Relaxed structures: BaMoO3

One point defect at a time was put into BaMoO3: O vacancy (site 1 of 2); Ba vacancy (site 1 of 2); Mo interstitial. The perfect cell has 40 atoms. Its lattice was held, and the atoms relaxed.

A neutral O vacancy (site 1 of 2) in BaMoO3 (P63/mmc), 40-atom cell, relaxed in r2SCAN:
{"group": "C2/m", "cell": {"a": 10.132, "b": 5.85, "c": 18.62, "beta": 90.0}, "sites": [["Ba", "2a", 0, 0, 0], ["Ba", "2c", 0, 0, 0.5], ["Ba", "4i", 0.0031, 0, 0.7494], ["Ba", "4i", 0.1644, 0.5, 0.3748], ["Ba", "4i", 0.1698, 0.5, 0.874], ["Mo", "4i", 0.1638, 0.5, 0.1902], ["Mo", "4i", 0.167, 0.5, 0.0567], ["Mo", "4i", 0.1674, 0.5, 0.5589], ["Mo", "4i", 0.1699, 0.5, 0.691], ["O", "2d", 0, 0.5, 0.5], ["O", "4e", 0.25, 0.25, 0], ["O", "4f", 0.25, 0.25, 0.5], ["O", "4i", 0.0042, 0.5, 0.7507], ["O", "4i", 0.1712, 0, 0.3759], ["O", "4i", 0.1742, 0, 0.8713], ["O", "8j", 0.0817, 0.2654, 0.1238], ["O", "8j", 0.0877, 0.26, 0.6253], ["O", "8j", 0.2456, 0.2505, 0.2509]]}

A neutral O vacancy (site 1 of 2) in BaMoO3 (P63/mmc), 40-atom cell, relaxed in PBEsol:
{"group": "C2/m", "cell": {"a": 10.036, "b": 5.794, "c": 18.559, "beta": 90.0}, "sites": [["Ba", "2a", 0, 0, 0], ["Ba", "2c", 0, 0, 0.5], ["Ba", "4i", 0.0047, 0, 0.749], ["Ba", "4i", 0.1635, 0.5, 0.375], ["Ba", "4i", 0.1718, 0.5, 0.874], ["Mo", "4i", 0.1614, 0.5, 0.1909], ["Mo", "4i", 0.1664, 0.5, 0.0559], ["Mo", "4i", 0.1676, 0.5, 0.5585], ["Mo", "4i", 0.1716, 0.5, 0.6914], ["O", "2d", 0, 0.5, 0.5], ["O", "4e", 0.25, 0.25, 0], ["O", "4f", 0.25, 0.25, 0.5], ["O", "4i", 0.0063, 0.5, 0.751], ["O", "4i", 0.1695, 0, 0.3764], ["O", "4i", 0.1767, 0, 0.8717], ["O", "8j", 0.0804, 0.2639, 0.1235], ["O", "8j", 0.088, 0.259, 0.6254], ["O", "8j", 0.2432, 0.2508, 0.2512]]}

A neutral Ba vacancy (site 1 of 2) in BaMoO3 (P63/mmc), 40-atom cell, relaxed in r2SCAN:
{"group": "P-3m1", "cell": {"a": 5.85, "c": 18.62}, "sites": [["Ba", "1b", 0, 0, 0.5], ["Ba", "2c", 0, 0, 0.2451], ["Ba", "2d", "1/3", "2/3", 0.12], ["Ba", "2d", "1/3", "2/3", 0.6254], ["Mo", "2d", "1/3", "2/3", 0.3092], ["Mo", "2d", "1/3", "2/3", 0.4411], ["Mo", "2d", "1/3", "2/3", 0.8094], ["Mo", "2d", "1/3", "2/3", 0.9444], ["O", "3e", 0, 0.5, 0], ["O", "3f", 0, 0.5, 0.5], ["O", "6i", 0.0009, 0.5005, 0.2515], ["O", "6i", 0.1733, 0.3465, 0.3755], ["O", "6i", 0.1786, 0.3573, 0.8723]]}

A neutral Ba vacancy (site 1 of 2) in BaMoO3 (P63/mmc), 40-atom cell, relaxed in PBEsol:
{"group": "P-3m1", "cell": {"a": 5.794, "c": 18.559}, "sites": [["Ba", "1b", 0, 0, 0.5], ["Ba", "2c", 0, 0, 0.2447], ["Ba", "2d", "1/3", "2/3", 0.1204], ["Ba", "2d", "1/3", "2/3", 0.6245], ["Mo", "2d", "1/3", "2/3", 0.309], ["Mo", "2d", "1/3", "2/3", 0.4418], ["Mo", "2d", "1/3", "2/3", 0.8066], ["Mo", "2d", "1/3", "2/3", 0.9456], ["O", "3e", 0, 0.5, 0], ["O", "3f", 0, 0.5, 0.5], ["O", "6i", 0, 0.5, 0.2522], ["O", "6i", 0.1725, 0.345, 0.376], ["O", "6i", 0.1796, 0.3592, 0.8721]]}

A neutral Mo interstitial in BaMoO3 (P63/mmc), 40-atom cell, relaxed in r2SCAN:
41
Lattice="5.8498 0 0 -2.9249 5.0661 0 0 0 18.62" pbc="T T T"
O -0.068 4.539 0.051
Mo 2.931 1.217 1.043
O 3.32 3.085 1.771
Ba 0.06 2.951 2.182
O 1.486 0.448 2.492
O 4.343 0.425 2.468
Mo 2.932 4.241 3.323
Mo 2.911 1.738 3.423
O -1.521 3.028 4.409
O 1.55 3.044 4.494
O 2.856 0.491 4.95
Ba -0.071 0.696 5.355
Mo -0.028 3.851 5.822
O -1.58 4.326 7.029
O -0.011 2.134 7.133
Ba 2.878 2.142 7.068
O 1.496 4.361 7.051
Mo -0.04 3.766 8.262
O 2.876 0.393 9.217
Ba -0.032 0.274 9.446
O -1.5 2.894 9.412
O 1.43 2.908 9.422
Mo 2.894 1.944 10.429
O 1.502 0.966 11.577
O 4.296 0.952 11.559
Ba -0.024 3.474 11.664
O 2.914 3.425 11.787
Mo 2.914 1.675 12.867
O -0.014 4.973 13.943
Ba 2.915 4.983 13.931
O 1.463 2.448 13.952
O 4.388 2.427 13.95
Mo -0.003 3.213 15.023
O 0.043 1.477 16.132
Ba 2.912 1.418 16.231
O -1.41 3.928 16.305
O 1.374 3.964 16.316
Mo -0.014 2.971 17.471
Ba 2.93 4.697 18.315
O 4.4 1.926 18.441
O 1.463 2.048 18.541

A neutral Mo interstitial in BaMoO3 (P63/mmc), 40-atom cell, relaxed in PBEsol:
41
Lattice="5.7941 0 0 -2.8971 5.0179 0 0 0 18.5588" pbc="T T T"
O -0.062 4.488 0.059
Mo 2.903 1.197 1.035
O 3.267 3.066 1.758
Ba 0.055 2.915 2.175
O 4.292 0.428 2.464
O 1.476 0.459 2.483
Mo 2.9 4.228 3.297
Mo 2.884 1.731 3.426
O -1.505 3.022 4.386
O 1.535 3.029 4.477
O 2.834 0.496 4.932
Ba -0.068 0.678 5.348
Mo -0.024 3.8 5.776
Ba 2.852 2.131 7.05
O -1.553 4.303 7.002
O 1.473 4.342 7.029
O -0.004 2.108 7.108
Mo -0.039 3.723 8.247
O 2.845 0.395 9.184
Ba -0.031 0.272 9.424
O -1.483 2.871 9.378
O 1.411 2.886 9.39
Mo 2.865 1.93 10.387
O 4.261 0.936 11.52
O 1.479 0.952 11.541
Ba -0.024 3.435 11.63
O 2.887 3.394 11.756
Mo 2.887 1.648 12.832
O 1.452 2.418 13.911
O 4.348 2.396 13.906
O -0.012 4.919 13.898
Ba 2.889 4.932 13.885
Mo -0.002 3.18 14.971
O 0.037 1.448 16.076
Ba 2.887 1.4 16.175
O -1.401 3.888 16.256
O 1.368 3.925 16.266
Mo -0.012 2.931 17.424
Ba 2.904 4.645 18.236
O 4.355 1.896 18.388
O 1.449 2.012 18.478
